Relaxed structures: Bi2O3

In Bi2O3, every Bi atom was replaced by P, As or Sb. Each began in the structure of Bi2O3, and the atoms and the lattice relaxed within its symmetry.

Bi2O3 (P63mc), unstable to distortion according to a learned potential, relaxed in PBEsol (VASP):
{"group": "P6_3mc", "cell": {"a": 7.628, "c": 5.917}, "sites": [["Bi", "2b", "1/3", "2/3", 0.0025], ["Bi", "6c", 0.1769, 0.3539, 0.4972], ["O", "6c", 0.0743, 0.5371, 0.7808], ["O", "6c", 0.1286, 0.2573, 0.1078]]}

Bi2O3 (P63mc), unstable to distortion according to a learned potential, relaxed in TM (VASP):
{"group": "P6_3mc", "cell": {"a": 7.648, "c": 5.923}, "sites": [["Bi", "2b", "1/3", "2/3", 0.0046], ["Bi", "6c", 0.1776, 0.3551, 0.4966], ["O", "6c", 0.0729, 0.5365, 0.7824], ["O", "6c", 0.1286, 0.2573, 0.106]]}

As2O3 (P63mc), unstable to distortion according to a learned potential, relaxed in PBEsol (VASP):
{"group": "P6_3mc", "cell": {"a": 6.975, "c": 5.692}, "sites": [["As", "2b", "1/3", "2/3", 0.9635], ["As", "6c", 0.169, 0.3379, 0.5257], ["O", "6c", 0.0838, 0.5419, 0.7734], ["O", "6c", 0.1262, 0.2524, 0.0997]]}

As2O3 (P63mc), unstable to distortion according to a learned potential, relaxed in TM (VASP):
{"group": "P6_3mc", "cell": {"a": 6.977, "c": 5.721}, "sites": [["As", "2b", "1/3", "2/3", 0.9643], ["As", "6c", 0.1693, 0.3386, 0.5274], ["O", "6c", 0.0837, 0.5419, 0.7749], ["O", "6c", 0.126, 0.2519, 0.0961]]}

Sb2O3 (P63mc), unstable to distortion according to a learned potential, relaxed in PBEsol (VASP):
{"group": "P6_3mc", "cell": {"a": 7.407, "c": 5.688}, "sites": [["O", "6c", 0.0732, 0.5366, 0.8017], ["O", "6c", 0.1231, 0.2462, 0.1059], ["Sb", "2b", "1/3", "2/3", 0.9993], ["Sb", "6c", 0.1765, 0.3529, 0.4793]]}

Sb2O3 (P63mc), unstable to distortion according to a learned potential, relaxed in TM (VASP):
{"group": "P6_3mc", "cell": {"a": 7.412, "c": 5.676}, "sites": [["O", "6c", 0.0728, 0.5364, 0.8032], ["O", "6c", 0.1228, 0.2455, 0.1046], ["Sb", "2b", "1/3", "2/3", 0.0001], ["Sb", "6c", 0.1768, 0.3536, 0.4787]]}
